Relaxed structures from a DFT study of Mo on Ga's site in GaSb (F-43m)

They can include metastable forms and reference structures, such as a clean host or a free molecule. Learned potentials proposed many of the starting structures, and made any amorphous part.

A periodic cell (Ga26MoSb27, charge +3), relaxed in r2SCAN+rVV10:
54
Lattice="9.157 0 -9.157 0 9.157 -9.157 9.157 9.157 0" pbc="T T T"
Sb 10.644 10.644 -16.842
Sb 13.731 13.713 -16.775
Sb 16.76 16.759 -16.76
Ga 12.23 9.179 -15.239
Sb 10.683 7.633 -13.729
Sb 7.63 10.676 -13.731
Sb 13.735 10.726 -13.735
Sb 10.699 13.716 -13.74
Sb 16.777 13.723 -13.726
Sb 13.736 16.778 -13.734
Ga 6.104 6.115 -12.206
Ga 12.215 6.128 -12.211
Ga 9.146 9.173 -12.205
Ga 15.242 9.179 -12.227
Ga 12.193 12.223 -12.184
Sb 10.681 4.597 -10.684
Sb 7.623 7.618 -10.686
Sb 13.73 7.631 -10.683
Sb 4.586 10.681 -10.685
Sb 10.677 10.656 -10.678
Sb 16.812 10.677 -10.653
Sb 7.633 13.703 -10.682
Sb 13.741 13.721 -10.688
Sb 10.723 16.763 -10.694
Ga 9.153 6.131 -9.159
Ga 6.106 9.177 -9.165
Ga 9.157 12.208 -9.155
Mo 9.14 18.232 -9.17
Ga 6.089 3.084 -9.12
Ga 3.083 6.083 -9.112
Ga 12.204 9.171 -9.147
Sb 7.631 4.593 -7.631
Sb 4.588 7.632 -7.628
Sb 10.686 7.609 -7.628
Sb 7.637 10.656 -7.633
Sb 13.724 10.674 -7.629
Sb 10.68 13.703 -7.63
Ga 6.078 0.032 -6.081
Ga 3.062 3.068 -6.092
Ga 9.128 3.087 -6.091
Ga 0.037 6.085 -6.075
Ga 6.105 6.127 -6.096
Ga 12.213 6.117 -6.103
Ga 9.168 9.17 -6.108
Ga 6.128 12.224 -6.119
Sb 4.577 4.583 -4.58
Sb 7.633 7.632 -4.582
Sb 10.685 10.672 -4.586
Ga 3.08 0.034 -3.076
Ga 0.036 3.085 -3.07
Ga 6.097 3.077 -3.066
Ga 9.129 6.091 -3.072
Ga 3.064 3.091 -0.031
Ga 6.079 6.088 -0.03

A periodic cell (Ga26MoSb27, charge +3, atomic moments summing to 1.8 μB), relaxed in r2SCAN+rVV10:
54
Lattice="9.157 0 -9.157 0 9.157 -9.157 9.157 9.157 0" pbc="T T T"
Sb 10.658 10.691 -16.82
Sb 13.729 13.704 -16.781
Sb 16.728 16.725 -16.726
Ga 12.211 9.199 -15.261
Sb 10.686 7.635 -13.734
Sb 7.625 10.686 -13.732
Sb 13.733 10.703 -13.738
Sb 10.69 13.705 -13.745
Sb 16.784 13.711 -13.724
Sb 13.736 16.77 -13.734
Ga 6.107 6.109 -12.206
Ga 12.214 6.135 -12.214
Ga 9.143 9.182 -12.214
Ga 15.254 9.197 -12.213
Ga 12.196 12.223 -12.192
Sb 10.688 4.595 -10.688
Sb 7.625 7.613 -10.688
Sb 13.733 7.631 -10.685
Sb 4.585 10.686 -10.69
Sb 10.676 10.652 -10.677
Sb 16.794 10.715 -10.667
Sb 7.635 13.711 -10.684
Sb 13.743 13.71 -10.686
Sb 10.755 16.724 -10.733
Ga 9.155 6.132 -9.158
Ga 6.101 9.183 -9.169
Ga 9.158 12.221 -9.154
Mo 9.142 18.2 -9.172
Ga 6.095 3.081 -9.116
Ga 3.091 6.078 -9.114
Ga 12.211 9.18 -9.142
Sb 7.627 4.595 -7.625
Sb 4.583 7.634 -7.625
Sb 10.688 7.607 -7.626
Sb 7.638 10.652 -7.635
Sb 13.726 10.682 -7.62
Sb 10.681 13.712 -7.625
Ga 6.077 0.033 -6.075
Ga 3.059 3.072 -6.095
Ga 9.131 3.078 -6.105
Ga 0.032 6.084 -6.067
Ga 6.105 6.136 -6.095
Ga 12.21 6.11 -6.103
Ga 9.173 9.18 -6.099
Ga 6.124 12.224 -6.115
Sb 4.578 4.582 -4.579
Sb 7.631 7.633 -4.576
Sb 10.69 10.684 -4.581
Ga 3.083 0.033 -3.078
Ga 0.033 3.079 -3.055
Ga 6.099 3.077 -3.059
Ga 9.136 6.088 -3.082
Ga 3.054 3.081 -0.03
Ga 6.072 6.084 -0.03

A periodic cell (Ga26MoSb27, charge +1, atomic moments summing to 1.8 μB), relaxed in r2SCAN+rVV10:
54
Lattice="9.157 0 -9.157 0 9.157 -9.157 9.157 9.157 0" pbc="T T T"
Sb 10.636 10.672 -16.842
Sb 13.717 13.718 -16.778
Sb 16.707 16.73 -16.706
Ga 12.211 9.18 -15.262
Sb 10.692 13.72 -13.753
Sb 10.693 7.65 -13.729
Sb 7.64 10.691 -13.717
Sb 13.733 10.72 -13.737
Sb 16.778 13.723 -13.72
Sb 13.735 16.777 -13.736
Ga 6.112 6.111 -12.199
Ga 9.159 9.152 -12.2
Ga 15.255 9.177 -12.213
Ga 12.199 12.211 -12.198
Sb 10.77 16.732 -10.755
Sb 10.689 4.603 -10.687
Sb 7.634 7.633 -10.68
Sb 13.728 7.646 -10.689
Sb 4.603 10.692 -10.677
Sb 10.681 10.684 -10.681
Sb 7.64 13.736 -10.675
Sb 13.749 13.722 -10.691
Sb 16.817 10.692 -10.645
Ga 9.157 6.108 -9.156
Ga 6.115 9.152 -9.154
Ga 12.2 9.151 -9.157
Ga 9.159 12.2 -9.154
Mo 9.141 18.158 -9.17
Ga 6.097 3.073 -9.114
Ga 3.096 6.083 -9.117
Sb 7.628 4.603 -7.622
Sb 4.589 7.648 -7.618
Sb 10.679 7.632 -7.633
Sb 7.633 10.684 -7.632
Sb 13.712 10.69 -7.636
Sb 10.678 13.735 -7.633
Ga 6.069 0.064 -6.067
Ga 3.05 3.07 -6.101
Ga 9.13 3.063 -6.106
Ga 0.032 6.085 -6.06
Ga 6.099 6.116 -6.088
Ga 12.202 6.109 -6.112
Ga 9.156 9.152 -6.111
Ga 6.116 12.211 -6.114
Sb 4.58 4.58 -4.577
Sb 7.626 7.648 -4.58
Sb 10.674 10.69 -4.594
Ga 3.092 0.064 -3.086
Ga 0.032 3.071 -3.053
Ga 3.065 6.116 -3.062
Ga 9.135 6.083 -3.089
Ga 6.113 3.072 -3.05
Ga 3.056 3.064 -0.035
Ga 6.065 6.08 -0.028

A periodic cell (Ga26MoSb27, charge -1), relaxed in r2SCAN+rVV10:
54
Lattice="9.157 0 -9.157 0 9.157 -9.157 9.157 9.157 0" pbc="T T T"
Ga 12.22 12.223 -18.298
Ga 15.274 15.268 -18.294
Sb 10.684 10.688 -16.786
Sb 13.741 13.744 -16.778
Sb 16.821 16.798 -16.798
Ga 9.159 6.107 -15.255
Ga 6.12 9.149 -15.269
Ga 9.175 12.223 -15.252
Ga 15.274 12.222 -15.256
Ga 12.22 15.272 -15.25
Ga 12.228 9.188 -15.244
Sb 10.697 7.639 -13.733
Sb 7.632 10.695 -13.737
Sb 13.75 10.713 -13.72
Sb 10.692 13.746 -13.729
Sb 16.796 13.745 -13.726
Sb 13.74 16.815 -13.731
Ga 9.151 3.059 -12.201
Ga 6.101 6.113 -12.211
Ga 12.22 6.12 -12.198
Ga 3.045 9.148 -12.193
Ga 9.159 9.161 -12.216
Ga 15.275 9.192 -12.193
Ga 6.114 12.216 -12.2
Ga 12.213 12.221 -12.198
Ga 9.178 15.269 -12.197
Sb 10.694 4.587 -10.683
Sb 7.634 7.637 -10.68
Sb 13.749 7.643 -10.676
Sb 4.578 10.695 -10.682
Sb 10.685 10.685 -10.681
Sb 7.636 13.743 -10.678
Sb 13.743 13.743 -10.673
Sb 16.825 10.675 -10.645
Sb 10.672 16.799 -10.647
Ga 6.111 3.058 -9.159
Ga 3.058 6.106 -9.152
Ga 9.16 6.103 -9.153
Ga 6.099 9.16 -9.155
Ga 9.163 12.214 -9.15
Mo 0.019 9.141 -9.136
Ga 12.22 9.161 -9.149
Sb 7.631 4.587 -7.619
Sb 4.582 7.639 -7.617
Sb 10.683 7.637 -7.628
Sb 7.633 10.684 -7.628
Sb 13.742 10.693 -7.624
Sb 10.691 13.737 -7.622
Ga 3.061 3.058 -6.095
Ga 6.118 6.12 -6.092
Ga 9.165 9.164 -6.09
Sb 4.586 4.589 -4.571
Sb 7.637 7.644 -4.561
Sb 10.691 10.695 -4.567

A periodic cell (Ga26MoSb27, charge -1, atomic moments summing to 1.6 μB), relaxed in r2SCAN+rVV10:
54
Lattice="9.157 0 -9.157 0 9.157 -9.157 9.157 9.157 0" pbc="T T T"
Ga 15.279 15.273 -18.297
Sb 16.891 16.805 -16.877
Sb 13.736 13.75 -16.783
Sb 10.759 10.689 -16.677
Ga 15.262 12.217 -15.266
Ga 15.31 18.261 -15.31
Ga 9.17 12.223 -15.221
Ga 12.225 15.274 -15.248
Sb 10.69 7.624 -13.729
Sb 7.62 10.676 -13.745
Sb 13.731 10.712 -13.738
Sb 16.783 13.748 -13.739
Sb 10.693 13.761 -13.722
Sb 13.736 16.829 -13.734
Ga 12.205 6.09 -12.194
Ga 9.157 9.158 -12.214
Ga 6.097 12.191 -12.209
Ga 12.208 12.219 -12.203
Ga 15.249 15.272 -12.221
Ga 12.155 18.259 -12.164
Sb 16.729 10.651 -10.777
Sb 10.683 4.552 -10.672
Sb 7.633 7.629 -10.682
Sb 13.735 7.626 -10.685
Sb 4.562 10.669 -10.693
Sb 10.681 10.684 -10.682
Sb 7.613 13.735 -10.695
Sb 13.739 13.746 -10.683
Sb 10.573 16.808 -10.596
Ga 9.158 6.091 -9.155
Ga 6.098 9.155 -9.158
Ga 12.215 9.156 -9.155
Ga 9.152 12.221 -9.16
Ga 15.256 12.187 -9.178
Ga 12.189 15.275 -9.171
Mo 9.167 0.16 -9.143
Ga 3.073 12.195 -9.132
Sb 7.635 4.551 -7.638
Sb 4.579 7.623 -7.628
Sb 10.681 7.63 -7.631
Sb 7.629 10.684 -7.634
Sb 13.747 10.674 -7.624
Sb 10.691 13.733 -7.625
Ga 0.003 6.109 -6.111
Ga 6.112 6.088 -6.117
Ga 3.104 9.143 -6.053
Ga 9.155 9.157 -6.099
Ga 12.215 12.197 -6.105
Sb 4.578 4.575 -4.578
Sb 7.621 7.626 -4.584
Sb 10.692 10.677 -4.574
Ga 6.05 9.149 -3.107
Ga 9.154 12.21 -3.076
Ga 9.155 6.112 -3.043

A periodic cell (Ga26MoSb27, charge -3), relaxed in r2SCAN+rVV10:
54
Lattice="9.157 0 -9.157 0 9.157 -9.157 9.157 9.157 0" pbc="T T T"
Ga 15.332 15.313 -18.257
Ga 12.241 12.201 -18.246
Sb 16.951 16.956 -16.984
Sb 13.762 13.778 -16.782
Sb 10.834 10.676 -16.614
Ga 18.231 15.306 -15.355
Ga 15.256 12.225 -15.251
Ga 15.326 18.245 -15.34
Ga 9.212 12.21 -15.217
Ga 12.238 15.273 -15.234
Sb 10.667 7.58 -13.75
Sb 7.621 10.677 -13.753
Sb 13.731 10.697 -13.737
Sb 10.696 13.776 -13.706
Sb 16.793 13.763 -13.742
Sb 13.741 16.861 -13.732
Ga 12.178 6.062 -12.189
Ga 9.164 9.15 -12.229
Ga 6.103 12.18 -12.199
Ga 12.223 12.226 -12.209
Ga 18.23 12.152 -12.215
Ga 15.235 15.265 -12.232
Ga 9.213 15.308 -12.145
Ga 12.13 18.245 -12.15
Sb 10.663 4.505 -10.677
Sb 7.631 7.626 -10.683
Sb 13.741 7.594 -10.694
Sb 16.744 10.529 -10.745
Sb 4.552 10.672 -10.684
Sb 10.684 10.681 -10.687
Sb 7.613 13.75 -10.701
Sb 13.732 13.763 -10.667
Sb 10.482 16.954 -10.531
Ga 9.155 6.068 -9.157
Ga 12.227 9.145 -9.164
Ga 15.266 12.144 -9.248
Ga 9.153 12.23 -9.16
Ga 12.11 15.311 -9.24
Mo 9.226 0.305 -9.091
Ga 6.084 9.147 -9.148
Sb 7.634 4.505 -7.652
Sb 4.56 7.58 -7.645
Sb 10.679 7.621 -7.632
Sb 7.625 10.68 -7.63
Sb 13.752 10.681 -7.633
Sb 10.692 13.748 -7.622
Ga 6.122 6.062 -6.136
Ga 9.15 9.148 -6.085
Ga 12.203 12.189 -6.12
Ga 3.127 9.088 -6.026
Sb 4.575 4.562 -4.581
Sb 7.62 7.593 -4.574
Sb 10.687 10.686 -4.568
Ga 6.042 9.136 -3.116

A periodic cell (Ga26MoSb27, charge -2, atomic moments summing to 0.7 μB), relaxed in r2SCAN+rVV10:
54
Lattice="9.157 0 -9.157 0 9.157 -9.157 9.157 9.157 0" pbc="T T T"
Ga 12.23 12.22 -18.271
Ga 15.305 15.287 -18.278
Sb 16.896 16.87 -16.899
Sb 13.751 13.767 -16.78
Sb 10.752 10.688 -16.707
Ga 15.266 12.228 -15.252
Ga 18.282 15.293 -15.297
Ga 15.314 18.274 -15.309
Ga 12.25 9.16 -15.219
Ga 9.194 12.225 -15.235
Ga 12.233 15.279 -15.238
Sb 10.686 7.627 -13.739
Sb 7.628 10.694 -13.747
Sb 13.737 10.71 -13.732
Sb 10.694 13.766 -13.718
Sb 16.793 13.766 -13.737
Sb 13.739 16.855 -13.73
Ga 12.205 6.107 -12.193
Ga 9.158 9.164 -12.22
Ga 15.228 9.166 -12.242
Ga 6.107 12.2 -12.201
Ga 12.219 12.228 -12.202
Ga 18.276 12.207 -12.21
Ga 9.192 15.283 -12.172
Ga 15.243 15.278 -12.223
Ga 12.159 18.274 -12.156
Sb 10.684 4.564 -10.679
Sb 7.633 7.634 -10.681
Sb 13.75 7.628 -10.678
Sb 16.752 10.637 -10.726
Sb 4.564 10.69 -10.681
Sb 10.686 10.685 -10.681
Sb 7.627 13.74 -10.687
Sb 13.731 13.767 -10.67
Sb 10.564 16.868 -10.581
Ga 9.16 6.095 -9.151
Ga 6.095 9.162 -9.153
Ga 15.262 12.202 -9.197
Ga 12.165 15.298 -9.185
Mo 9.18 0.161 -9.134
Ga 12.229 9.165 -9.149
Ga 9.166 12.225 -9.148
Sb 7.631 4.563 -7.63
Sb 4.573 7.627 -7.627
Sb 10.685 7.636 -7.627
Sb 7.632 10.686 -7.626
Sb 13.756 10.695 -7.622
Sb 10.697 13.747 -7.613
Ga 3.06 3.046 -6.099
Ga 6.119 6.106 -6.108
Ga 9.165 9.166 -6.083
Sb 4.583 4.584 -4.573
Sb 7.633 7.629 -4.564
Sb 10.692 10.699 -4.557

A periodic cell (Ga26MoSb27, charge -2, atomic moments summing to 2.3 μB), relaxed in r2SCAN+rVV10:
54
Lattice="9.157 0 -9.157 0 9.157 -9.157 9.157 9.157 0" pbc="T T T"
Ga 12.242 12.236 -18.27
Sb 16.945 16.762 -16.916
Sb 13.744 13.776 -16.763
Sb 10.741 10.748 -16.713
Ga 15.363 18.232 -15.353
Ga 12.225 9.19 -15.242
Ga 9.195 12.245 -15.219
Ga 15.257 12.219 -15.25
Ga 12.249 15.301 -15.222
Sb 7.628 10.686 -13.764
Sb 10.691 7.632 -13.741
Sb 13.741 10.693 -13.728
Sb 10.71 13.779 -13.722
Sb 16.765 13.784 -13.741
Sb 13.74 16.903 -13.728
Ga 12.214 6.115 -12.191
Ga 9.157 9.165 -12.222
Ga 15.259 9.187 -12.212
Ga 6.096 12.179 -12.21
Ga 12.222 12.22 -12.211
Ga 18.286 12.254 -12.244
Ga 9.177 15.258 -12.183
Ga 15.232 15.304 -12.234
Ga 12.11 18.233 -12.112
Sb 16.735 10.76 -10.752
Sb 10.69 4.569 -10.677
Sb 7.633 7.637 -10.68
Sb 13.762 7.634 -10.671
Sb 4.544 10.681 -10.682
Sb 10.688 10.686 -10.683
Sb 7.614 13.726 -10.698
Sb 13.73 13.781 -10.698
Sb 10.54 16.765 -10.538
Mo 9.155 0.163 -9.155
Ga 9.162 6.098 -9.15
Ga 6.091 9.163 -9.155
Ga 9.162 12.226 -9.151
Ga 15.234 12.244 -9.188
Ga 12.189 15.264 -9.166
Ga 12.229 9.166 -9.149
Ga 6.137 15.26 -9.127
Sb 7.633 4.569 -7.624
Sb 4.567 7.633 -7.624
Sb 10.688 7.637 -7.623
Sb 7.63 10.686 -7.626
Sb 13.776 10.684 -7.625
Sb 10.71 13.726 -7.604
Ga 3.07 3.021 -6.09
Ga 6.117 6.114 -6.104
Ga 9.163 9.166 -6.083
Ga 9.154 15.257 -6.114
Sb 4.582 4.581 -4.574
Sb 7.636 7.633 -4.556
Sb 10.688 10.689 -4.541

A periodic cell (Ga26MoSb27, atomic moments summing to 0.9 μB), relaxed in r2SCAN+rVV10:
54
Lattice="9.157 0 -9.157 0 9.157 -9.157 9.157 9.157 0" pbc="T T T"
Sb 10.623 10.661 -16.803
Sb 13.711 13.719 -16.788
Sb 16.751 16.759 -16.746
Ga 12.217 9.182 -15.262
Sb 10.695 7.644 -13.733
Sb 7.631 10.69 -13.731
Sb 13.735 10.716 -13.734
Sb 10.686 13.733 -13.735
Sb 16.785 13.734 -13.735
Sb 13.735 16.781 -13.735
Ga 6.109 6.104 -12.204
Ga 9.158 9.157 -12.209
Ga 15.256 9.18 -12.208
Ga 12.208 12.219 -12.197
Sb 10.695 4.591 -10.681
Sb 7.635 7.633 -10.682
Sb 13.736 7.638 -10.681
Sb 4.583 10.694 -10.673
Sb 10.682 10.686 -10.682
Sb 16.848 10.669 -10.674
Sb 7.628 13.736 -10.677
Sb 13.755 13.725 -10.678
Sb 10.717 16.771 -10.72
Ga 6.125 3.042 -9.164
Ga 3.072 6.098 -9.157
Ga 9.156 6.101 -9.155
Ga 15.238 6.089 -9.151
Ga 6.107 9.154 -9.157
Ga 12.208 9.155 -9.154
Ga 9.158 12.208 -9.154
Mo 9.147 18.208 -9.157
Ga 12.188 3.038 -9.149
Sb 7.62 4.589 -7.63
Sb 4.58 7.639 -7.629
Sb 10.678 7.633 -7.631
Sb 7.631 10.685 -7.632
Sb 13.733 10.693 -7.641
Sb 10.688 13.736 -7.633
Ga 6.081 0.03 -6.088
Ga 3.055 3.059 -6.105
Ga 9.14 3.072 -6.097
Ga 0.026 6.094 -6.083
Ga 6.1 6.114 -6.1
Ga 12.205 6.104 -6.107
Ga 9.156 9.155 -6.102
Ga 6.108 12.217 -6.114
Sb 4.579 4.582 -4.578
Sb 7.622 7.641 -4.577
Sb 10.683 10.689 -4.583
Ga 3.078 0.031 -3.067
Ga 0.024 3.077 -3.061
Ga 3.062 6.114 -3.053
Ga 9.139 6.094 -3.067
Ga 6.107 3.061 -3.048

A periodic cell (Ga26MoSb27, atomic moments summing to 2.4 μB), relaxed in r2SCAN+rVV10:
54
Lattice="9.157 0 -9.157 0 9.157 -9.157 9.157 9.157 0" pbc="T T T"
Ga 12.217 12.203 -18.297
Sb 13.733 13.739 -16.784
Sb 16.767 16.784 -16.782
Sb 10.756 10.655 -16.707
Ga 9.163 6.113 -15.249
Ga 9.175 12.206 -15.247
Sb 10.691 7.631 -13.725
Sb 7.637 10.691 -13.725
Sb 13.733 10.722 -13.737
Sb 10.69 13.74 -13.736
Sb 16.783 13.737 -13.734
Sb 13.736 16.783 -13.735
Ga 6.11 6.106 -12.203
Ga 12.201 6.088 -12.199
Ga 9.161 9.154 -12.203
Ga 12.203 12.218 -12.203
Sb 16.72 10.629 -10.752
Sb 10.678 4.555 -10.674
Sb 7.636 7.631 -10.677
Sb 13.723 7.632 -10.692
Sb 4.585 10.69 -10.678
Sb 10.681 10.688 -10.68
Sb 7.633 13.749 -10.682
Sb 13.738 13.736 -10.684
Sb 10.691 16.782 -10.703
Mo 9.164 0.043 -9.152
Ga 9.157 6.09 -9.155
Ga 15.245 6.107 -9.165
Ga 6.108 9.155 -9.153
Ga 12.206 9.153 -9.158
Ga 9.156 12.215 -9.157
Ga 15.262 12.2 -9.163
Ga 3.063 6.113 -9.145
Sb 7.64 4.555 -7.633
Sb 4.589 7.632 -7.621
Sb 10.678 7.629 -7.635
Sb 7.632 10.688 -7.633
Sb 13.728 10.689 -7.635
Sb 10.68 13.745 -7.631
Ga 6.096 0.032 -6.09
Ga 3.051 3.064 -6.107
Ga 6.114 6.088 -6.111
Ga 12.207 6.106 -6.108
Ga 9.154 9.154 -6.108
Ga 6.11 12.218 -6.112
Ga 3.11 9.148 -6.045
Sb 4.578 4.578 -4.577
Sb 7.622 7.631 -4.59
Sb 10.677 10.691 -4.588
Ga 3.063 0.032 -3.065
Ga 9.153 6.107 -3.071
Ga 6.043 9.148 -3.115
Ga 9.146 12.201 -3.054
Ga 6.109 3.064 -3.046

A periodic cell (Ga63MoSb64, charge +1, atomic moments summing to 1.8 μB), relaxed in r2SCAN+rVV10:
128
Lattice="-12.2093 0 12.2093 0 12.2093 12.2093 -12.2093 12.2093 0" pbc="T T T"
Ga -3.064 3.071 0.028
Ga -6.101 6.102 0.014
Ga -9.13 9.139 0.026
Ga -3.08 0.042 3.081
Ga -6.11 3.064 3.062
Ga -0.022 3.071 3.063
Ga -9.153 6.107 3.058
Ga -3.061 6.115 3.064
Ga -12.191 9.138 3.079
Ga -6.101 9.156 3.06
Ga -9.15 12.211 3.059
Sb -4.58 4.584 4.583
Sb -7.63 7.635 4.58
Sb -10.68 10.69 4.584
Sb -13.73 13.741 4.593
Ga -6.104 0.016 6.106
Ga -9.152 3.063 6.102
Ga -3.056 3.063 6.11
Ga -12.198 6.101 6.11
Ga -6.104 6.112 6.106
Ga -0.012 6.101 6.102
Ga -15.259 9.161 6.114
Ga -9.151 9.157 6.107
Ga -3.056 9.157 6.105
Ga -12.205 12.208 6.115
Ga -6.104 12.202 6.106
Ga -9.158 15.263 6.108
Sb -7.628 4.584 7.629
Sb -10.684 7.638 7.633
Sb -4.577 7.635 7.633
Sb -13.735 10.688 7.635
Sb -7.634 10.686 7.635
Sb -16.785 13.737 7.633
Sb -10.681 13.742 7.634
Sb -13.736 16.789 7.635
Ga -9.128 0.041 9.132
Ga -9.148 6.115 9.148
Ga -0.018 9.138 9.132
Ga -12.189 3.068 9.151
Ga -6.098 3.064 9.15
Ga -15.259 6.108 9.16
Ga -3.054 6.108 9.155
Ga -18.306 9.161 9.162
Ga -12.208 9.161 9.161
Ga -6.106 9.157 9.152
Ga -15.258 12.212 9.161
Ga -9.158 12.211 9.16
Ga -3.057 12.21 9.153
Ga -12.21 15.262 9.16
Ga -6.106 15.262 9.16
Ga -9.158 18.31 9.161
Sb -10.682 4.598 10.682
Sb -13.736 7.636 10.683
Sb -7.632 7.637 10.685
Sb -16.784 10.688 10.684
Sb -10.682 10.688 10.684
Sb -4.585 10.691 10.68
Sb -19.823 13.742 10.688
Sb -13.734 13.739 10.685
Sb -7.632 13.742 10.683
Sb -16.783 16.789 10.683
Sb -10.681 16.788 10.683
Sb -13.731 19.835 10.686
Ga -9.144 3.072 12.182
Ga -12.209 6.118 12.211
Ga -6.108 6.101 12.197
Ga -3.078 9.138 12.187
Ga -15.258 9.161 12.211
Ga -9.159 9.161 12.21
Ga -18.302 12.209 12.214
Ga -12.209 12.211 12.21
Ga -6.114 12.208 12.208
Ga -15.259 15.262 12.209
Ga -9.158 15.262 12.212
Ga -12.209 18.304 12.211
Mo -12.202 24.352 12.217
Sb -13.736 4.598 13.739
Sb -16.785 7.638 13.736
Sb -10.681 7.637 13.739
Sb -19.831 10.692 13.742
Sb -13.734 10.688 13.737
Sb -7.633 10.687 13.737
Sb -22.907 13.743 13.717
Sb -16.784 13.742 13.739
Sb -10.683 13.739 13.736
Sb -4.594 13.742 13.734
Sb -19.84 16.79 13.741
Sb -13.736 16.788 13.738
Sb -7.633 16.79 13.739
Sb -16.799 19.831 13.743
Sb -10.685 19.835 13.736
Sb -13.778 22.87 13.774
Ga -9.158 6.109 15.261
Ga -12.209 9.161 15.261
Ga -6.112 9.16 15.26
Ga -15.258 12.211 15.262
Ga -9.159 12.212 15.261
Ga -18.311 15.262 15.261
Ga -12.207 15.262 15.262
Ga -15.258 18.31 15.261
Sb -13.734 7.637 16.788
Sb -16.783 10.686 16.787
Sb -10.682 10.687 16.786
Sb -19.837 13.745 16.792
Sb -13.736 13.742 16.788
Sb -7.633 13.738 16.788
Sb -22.888 16.79 16.788
Sb -16.79 16.791 16.791
Sb -10.681 16.79 16.786
Sb -19.84 19.841 16.788
Sb -13.742 19.832 16.801
Sb -16.794 22.888 16.795
Ga -9.158 9.16 18.307
Ga -12.211 12.208 18.306
Ga -15.259 15.263 18.314
Ga -18.313 18.317 18.315
Sb -13.738 10.69 19.836
Sb -16.789 13.744 19.84
Sb -10.687 13.741 19.83
Sb -19.837 16.791 19.839
Sb -13.738 16.789 19.843
Sb -22.884 19.831 19.829
Sb -16.787 19.841 19.842
Sb -19.833 22.888 19.836
Sb -13.715 13.734 22.921
Sb -16.786 16.79 22.891
Sb -19.829 19.833 22.888
Sb -22.85 22.869 22.855

A periodic cell (Ga63MoSb64, charge -2, atomic moments summing to 0.7 μB), relaxed in r2SCAN+rVV10:
128
Lattice="-12.2093 0 12.2093 0 12.2093 12.2093 -12.2093 12.2093 0" pbc="T T T"
Ga -9.112 12.212 3.098
Sb -4.576 4.576 4.577
Sb -7.634 7.634 4.575
Sb -10.685 10.678 4.567
Sb -13.739 13.736 4.568
Ga -6.105 6.104 6.104
Ga -9.167 9.164 6.102
Ga -12.209 12.209 6.088
Ga -15.25 15.251 6.1
Sb -7.632 4.576 7.633
Sb -10.682 7.627 7.632
Sb -4.576 7.633 7.633
Sb -13.735 10.686 7.627
Sb -7.627 10.685 7.628
Sb -16.79 13.74 7.63
Sb -10.685 13.736 7.625
Sb -13.734 16.795 7.628
Ga -3.093 12.206 9.115
Ga -9.17 6.088 9.171
Ga -12.213 9.154 9.154
Ga -6.1 9.164 9.167
Ga -15.264 12.206 9.154
Ga -9.153 12.214 9.153
Ga -18.32 15.251 9.169
Ga -12.204 15.266 9.154
Ga -15.249 18.32 9.169
Sb -10.683 4.551 10.69
Sb -13.731 7.628 10.687
Sb -7.63 7.628 10.682
Sb -16.791 10.686 10.684
Sb -10.681 10.685 10.682
Sb -4.566 10.676 10.689
Sb -19.852 13.736 10.681
Sb -13.735 13.739 10.682
Sb -7.624 13.736 10.685
Sb -16.79 16.794 10.684
Sb -10.684 16.796 10.685
Sb -13.736 19.86 10.682
Mo -12.221 0.15 12.199
Ga -12.209 6.082 12.209
Ga -15.264 9.154 12.206
Ga -9.154 9.153 12.213
Ga -18.33 12.209 12.21
Ga -12.209 12.209 12.209
Ga -6.088 12.208 12.209
Ga -21.367 15.238 12.248
Ga -15.264 15.266 12.214
Ga -9.153 15.265 12.205
Ga -18.304 18.323 12.221
Ga -12.209 18.334 12.21
Ga -15.221 21.395 12.251
Sb -13.729 4.551 13.734
Sb -16.787 7.628 13.736
Sb -10.686 7.627 13.732
Sb -19.853 10.679 13.733
Sb -13.736 10.684 13.738
Sb -7.627 10.685 13.735
Sb -16.793 13.736 13.734
Sb -10.682 13.738 13.736
Sb -4.568 13.733 13.741
Sb -19.836 16.801 13.727
Sb -13.734 16.797 13.734
Sb -7.628 16.794 13.735
Sb -16.784 19.853 13.733
Sb -10.682 19.86 13.737
Sb -13.632 22.976 13.652
Sb -22.85 13.683 13.783
Ga -15.248 6.088 15.247
Ga -6.098 15.252 15.25
Ga -9.17 18.32 15.249
Ga -12.249 21.387 15.236
Ga -15.224 24.378 15.226
Ga -18.318 9.165 15.251
Ga -12.205 9.153 15.264
Ga -15.265 12.214 15.266
Ga -9.153 12.206 15.265
Ga -24.381 15.242 15.265
Ga -18.316 15.271 15.264
Ga -12.213 15.266 15.265
Ga -21.36 18.315 15.267
Ga -15.265 18.322 15.266
Ga -18.305 21.368 15.27
Sb -13.736 7.627 16.788
Sb -16.791 10.685 16.791
Sb -10.682 10.685 16.791
Sb -19.814 13.747 16.813
Sb -13.733 13.736 16.793
Sb -7.628 13.74 16.789
Sb -22.898 16.802 16.792
Sb -16.785 16.793 16.787
Sb -10.684 16.795 16.791
Sb -19.838 19.847 16.789
Sb -13.737 19.846 16.79
Sb -16.783 22.915 16.785
Ga -15.252 9.163 18.317
Ga -18.311 12.222 18.317
Ga -12.209 12.208 18.329
Ga -21.363 15.271 18.312
Ga -15.262 15.27 18.319
Ga -9.167 15.253 18.318
Ga -24.406 18.324 18.322
Ga -18.313 18.316 18.315
Ga -12.222 18.321 18.309
Ga -21.357 21.367 18.322
Ga -15.27 21.366 18.307
Ga -18.313 24.413 18.314
Sb -13.73 10.676 19.85
Sb -16.805 13.745 19.823
Sb -10.676 13.734 19.848
Sb -19.84 16.793 19.843
Sb -13.729 16.8 19.838
Sb -16.788 19.846 19.841
Sb -22.894 19.852 19.843
Sb -19.842 22.914 19.843
Ga -12.235 15.248 21.358
Ga -18.308 15.27 21.366
Ga -21.362 18.322 21.363
Ga -15.267 18.313 21.362
Ga -24.377 21.394 21.402
Ga -18.321 21.367 21.359
Ga -21.401 24.378 21.402
Sb -13.789 13.713 22.83
Sb -16.788 16.799 22.9
Sb -19.838 19.846 22.891
Sb -22.979 22.977 22.991
Ga -15.263 15.244 24.388
Ga -18.319 18.32 24.407
Ga -21.395 21.388 24.378
